Relaxed structures: ZrNi

In ZrNi, every Zr atom was replaced by Ti or Hf. Each began in the structure of ZrNi, and the atoms and the lattice relaxed within its symmetry.

TiNi (Cmcm), relaxed in r2SCAN (VASP):
{"group": "Cmcm", "cell": {"a": 2.914, "b": 9.371, "c": 3.969}, "sites": [["Ni", "4c", 0, 0.0854, 0.25], ["Ti", "4c", 0, 0.3579, 0.25]]}

HfNi (Cmcm), relaxed in r2SCAN (VASP):
{"group": "Cmcm", "cell": {"a": 3.209, "b": 9.804, "c": 4.038}, "sites": [["Hf", "4c", 0, 0.3608, 0.25], ["Ni", "4c", 0, 0.0841, 0.25]]}

TiNi (Cmcm), held on the lattice of ZrNi, relaxed in r2SCAN (VASP):
{"group": "Cmcm", "cell": {"a": 3.266, "b": 10.011, "c": 4.045}, "sites": [["Ni", "4c", 0, 0.0815, 0.25], ["Ti", "4c", 0, 0.3651, 0.25]]}
